Crystal record: VW7 (P4/mmm)

This crystal was modelled from TaW7 (P4/mmm) by replacing Ta by V.

Method
Our DFT code relaxed the cell in r2SCAN, with our DFT code's soft PAW datasets, plane waves to 500 eV, Gaussian smearing of 0.1 eV. A copy was also relaxed with PBEsol (our DFT code) and the machine-learned potential PET-OMAD-S.

Computing times, on virtual CPUs of a shared AMD EPYC server
Method | k-points | One run
r2SCAN (our DFT code) | 8×8×6 | 45 s on 1 CPU
PBEsol (our DFT code) | 8×8×6 | 33 s on 1 CPU
SCAN+rVV10 (VASP) | 8×8×6 | not given
MS2 (GPAW) | 8×8×6 | not given
HSE06 (our DFT code) | 7×7×5 | 65 s on 4 CPUs
PET-OMAD-S | n/a | under 1 s on 1 CPU
PBEsol+DMFT (w2dynamics) | 10×10×6 | not given
One run is the wall time to compute the 8-atom cell from scratch, at fixed geometry with those k-points, plus any analysis of its bands, orbitals and charges, which differs between methods. DMFT's k-points and times are for primitive cells, which can have fewer atoms, and one run covers its bands and all the iterations of its loop.

The resistivity is only the part that phonons cause in a perfect, ordered crystal, by the Boltzmann equation with harmonic phonons and no thermal expansion. In tests, half of 74 compounds measured 1.1 to 2 times r2SCAN's value, or 1.2 to 2.1 times PBEsol's, in part from their defects. A quarter measured more, carbides often several times as much, and a few about a third less than was computed. Spin-orbit coupling is left out, and can matter with W: in tests with Ta, W, Re, Ir and Pt, leaving it out put the resistivity 4 to 36% low. The mean over directions is the inverse of the mean conductivity, and is near a polycrystal's value.

Properties
Property | r2SCAN | PBEsol | PET-OMAD-S
Formation energy (eV/atom) | −0.057 | −0.055 | −0.041
Volume per atom (Å³) | 15.57 | 15.35 | 15.38
Resistivity from phonons at 300 K (mean over directions), in μΩ cm | 5.02 | 4.76 | n/a
Bulk modulus (GPa) | n/a | 310 | 281

It has no band gap in r2SCAN, and the states at the Fermi level are mainly W d. It has none in HSE06 either. The tight-binding model GFN1-xTB has no result, as it failed a test of convergence. Dynamical mean-field theory (PBEsol+DMFT in w2dynamics; U = 4.9 eV and J = 0.64 eV on V d) describes the paramagnet at 600 K. Such results depend on U and J. The paramagnet is a Fermi liquid. It has a mass enhancement of 1.0 and no large unscreened d moment.

Stability
At 0 K, r2SCAN finds no imaginary vibration in a supercell of 144 atoms.

Structure
The crystal is tetragonal (P4/mmm). Its primitive cell in extended XYZ format, in Å:
8
Lattice="4.4474 0 0 0 4.4474 0 0 0 6.2988" pbc="T T T"
V 0 0 0
W 0 0 3.149
W 2.224 2.224 0
W 2.224 2.224 3.149
W 0 2.224 1.557
W 0 2.224 4.741
W 2.224 0 1.557
W 2.224 0 4.741